Relaxed structures: Hf2MoN3

In Hf2MoN3 at 12 GPa, every Mo atom was replaced by Al or W. Each began in the structure of Hf2MoN3, and the atoms and the lattice relaxed at 12 GPa within its symmetry.

Hf2MoN3 (Immm), at 12 GPa, relaxed in revPBE (SIESTA):
{"group": "Immm", "cell": {"a": 3.129, "b": 4.449, "c": 9.468}, "sites": [["Hf", "4i", 0, 0, 0.1599], ["Mo", "2c", 0, 0, 0.5], ["N", "2b", 0, 0.5, 0.5], ["N", "4j", 0, 0.5, 0.1726]]}

Hf2AlN3 (Immm), at 12 GPa, relaxed in r2SCAN (VASP):
{"group": "Immm", "cell": {"a": 3.0, "b": 4.374, "c": 9.289}, "sites": [["Al", "2c", 0, 0, 0.5], ["Hf", "4i", 0, 0, 0.1667], ["N", "2b", 0, 0.5, 0.5], ["N", "4j", 0, 0.5, 0.1466]]}

Hf2AlN3 (Immm), at 12 GPa, relaxed in PBE (GPAW):
{"group": "Immm", "cell": {"a": 3.026, "b": 4.41, "c": 9.357}, "sites": [["Al", "2c", 0, 0, 0.5], ["Hf", "4i", 0, 0, 0.167], ["N", "2b", 0, 0.5, 0.5], ["N", "4j", 0, 0.5, 0.1466]]}

Hf2AlN3 (Immm), at 12 GPa, relaxed in revPBE (SIESTA):
{"group": "Immm", "cell": {"a": 3.035, "b": 4.421, "c": 9.398}, "sites": [["Al", "2c", 0, 0, 0.5], ["Hf", "4i", 0, 0, 0.1667], ["N", "2b", 0, 0.5, 0.5], ["N", "4j", 0, 0.5, 0.1465]]}

Hf2WN3 (Immm), at 12 GPa, relaxed in r2SCAN (VASP):
{"group": "Immm", "cell": {"a": 3.088, "b": 4.403, "c": 9.413}, "sites": [["Hf", "4i", 0, 0, 0.1589], ["N", "2b", 0, 0.5, 0.5], ["N", "4j", 0, 0.5, 0.1728], ["W", "2c", 0, 0, 0.5]]}

Hf2WN3 (Immm), at 12 GPa, relaxed in PBE (GPAW):
{"group": "Immm", "cell": {"a": 3.11, "b": 4.432, "c": 9.423}, "sites": [["Hf", "4i", 0, 0, 0.1611], ["N", "2b", 0, 0.5, 0.5], ["N", "4j", 0, 0.5, 0.1687], ["W", "2c", 0, 0, 0.5]]}

Hf2WN3 (Immm), at 12 GPa, relaxed in revPBE (SIESTA):
{"group": "Immm", "cell": {"a": 3.122, "b": 4.45, "c": 9.477}, "sites": [["Hf", "4i", 0, 0, 0.1603], ["N", "2b", 0, 0.5, 0.5], ["N", "4j", 0, 0.5, 0.1699], ["W", "2c", 0, 0, 0.5]]}
